Relaxed structures: MgCd7S8

In MgCd7S8, every S atom was replaced by O or Te. Each began in the structure of MgCd7S8, and the atoms and the lattice relaxed within its symmetry.

MgCd7S8 (P3m1), relaxed in PBEsol:
{"group": "P3m1", "cell": {"a": 8.219, "c": 6.681}, "sites": [["Cd", "1c", "2/3", "1/3", 0.0002], ["Cd", "3d", 0.0014, 0.5007, 0.5002], ["Cd", "3d", 0.1655, 0.331, 0.0025], ["Mg", "1a", 0, 0, 0.5007], ["S", "1a", 0, 0, 0.8681], ["S", "1c", "2/3", "1/3", 0.3779], ["S", "3d", 0.001, 0.5005, 0.8785], ["S", "3d", 0.1631, 0.3261, 0.3805]]}

MgCd7O8 (P3m1), relaxed in r2SCAN:
{"group": "P3m1", "cell": {"a": 7.183, "c": 5.599}, "sites": [["Cd", "1c", "2/3", "1/3", 0.991], ["Cd", "3d", 0.005, 0.5025, 0.4907], ["Cd", "3d", 0.1625, 0.3249, 0.9972], ["Mg", "1a", 0, 0, 0.4992], ["O", "1a", 0, 0, 0.8504], ["O", "1c", "2/3", "1/3", 0.3861], ["O", "3d", 0.0038, 0.5019, 0.8867], ["O", "3d", 0.1536, 0.3071, 0.3938]]}

MgCd7O8 (P3m1), relaxed in PBEsol:
{"group": "P3m1", "cell": {"a": 7.145, "c": 5.608}, "sites": [["Cd", "1c", "2/3", "1/3", 0.9921], ["Cd", "3d", 0.0049, 0.5025, 0.4918], ["Cd", "3d", 0.1627, 0.3255, 0.9987], ["Mg", "1a", 0, 0, 0.4998], ["O", "1a", 0, 0, 0.8516], ["O", "1c", "2/3", "1/3", 0.3845], ["O", "3d", 0.0037, 0.5018, 0.8851], ["O", "3d", 0.1543, 0.3086, 0.3924]]}

MgCd7Te8 (P3m1), relaxed in r2SCAN:
{"group": "P3m1", "cell": {"a": 9.249, "c": 7.58}, "sites": [["Cd", "1c", "2/3", "1/3", 0.0019], ["Cd", "3d", 0.0009, 0.5005, 0.5017], ["Cd", "3d", 0.1661, 0.3323, 0.0031], ["Mg", "1a", 0, 0, 0.5017], ["Te", "1a", 0, 0, 0.8717], ["Te", "1c", "2/3", "1/3", 0.3769], ["Te", "3d", 0.0005, 0.5002, 0.877], ["Te", "3d", 0.1648, 0.3296, 0.3781]]}

MgCd7Te8 (P3m1), relaxed in PBEsol:
{"group": "P3m1", "cell": {"a": 9.159, "c": 7.506}, "sites": [["Cd", "1c", "2/3", "1/3", 0.002], ["Cd", "3d", 0.0007, 0.5003, 0.5018], ["Cd", "3d", 0.1664, 0.3328, 0.0029], ["Mg", "1a", 0, 0, 0.5018], ["Te", "1a", 0, 0, 0.8739], ["Te", "1c", "2/3", "1/3", 0.3768], ["Te", "3d", 0.0003, 0.5001, 0.8768], ["Te", "3d", 0.1656, 0.3312, 0.3776]]}
